Relaxed structures: Sc3HfZn4

One point defect at a time was put into Sc3HfZn4: Sc vacancy (site 1 of 2); Sc-on-Hf antisite. The perfect cell has 32 atoms. Its lattice was held, and the atoms relaxed.

A neutral Sc vacancy (site 1 of 2) in Sc3HfZn4 (P4/mmm), 32-atom cell, relaxed in r2SCAN (VASP):
{"group": "I4/mmm", "cell": {"a": 6.612, "c": 26.705}, "sites": [["Hf", "4d", 0, 0.5, 0.25], ["Hf", "4e", 0, 0, 0.2484], ["Sc", "2b", 0, 0, 0.5], ["Sc", "4c", 0, 0.5, 0], ["Sc", "4e", 0, 0, 0.1283], ["Sc", "4e", 0, 0, 0.3794], ["Sc", "8g", 0, 0.5, 0.1238], ["Zn", "16m", 0.2264, 0.2264, 0.0599], ["Zn", "16m", 0.2423, 0.2423, 0.3118]]}

A neutral Sc vacancy (site 1 of 2) in Sc3HfZn4 (P4/mmm), 32-atom cell, relaxed in PBEsol (VASP):
{"group": "I4/mmm", "cell": {"a": 6.564, "c": 26.424}, "sites": [["Hf", "4d", 0, 0.5, 0.25], ["Hf", "4e", 0, 0, 0.2476], ["Sc", "2b", 0, 0, 0.5], ["Sc", "4c", 0, 0.5, 0], ["Sc", "4e", 0, 0, 0.1288], ["Sc", "4e", 0, 0, 0.3804], ["Sc", "8g", 0, 0.5, 0.1238], ["Zn", "16m", 0.2245, 0.2245, 0.059], ["Zn", "16m", 0.2397, 0.2397, 0.3122]]}

A neutral Sc-on-Hf antisite in Sc3HfZn4 (P4/mmm), 32-atom cell, relaxed in r2SCAN (VASP):
{"group": "I4/mmm", "cell": {"a": 6.612, "c": 26.705}, "sites": [["Hf", "2b", 0, 0, 0.5], ["Hf", "4c", 0, 0.5, 0], ["Sc", "2a", 0, 0, 0], ["Sc", "4d", 0, 0.5, 0.25], ["Sc", "4e", 0, 0, 0.1241], ["Sc", "4e", 0, 0, 0.25], ["Sc", "4e", 0, 0, 0.3753], ["Sc", "8g", 0, 0.5, 0.1239], ["Zn", "16m", 0.249, 0.249, 0.4391], ["Zn", "16m", 0.2498, 0.2498, 0.1866]]}

A neutral Sc-on-Hf antisite in Sc3HfZn4 (P4/mmm), 32-atom cell, relaxed in PBEsol (VASP):
{"group": "I4/mmm", "cell": {"a": 6.564, "c": 26.424}, "sites": [["Hf", "2b", 0, 0, 0.5], ["Hf", "4c", 0, 0.5, 0], ["Sc", "2a", 0, 0, 0], ["Sc", "4d", 0, 0.5, 0.25], ["Sc", "4e", 0, 0, 0.1244], ["Sc", "4e", 0, 0, 0.25], ["Sc", "4e", 0, 0, 0.3756], ["Sc", "8g", 0, 0.5, 0.124], ["Zn", "16m", 0.2497, 0.2497, 0.3133], ["Zn", "16m", 0.2499, 0.2499, 0.0615]]}
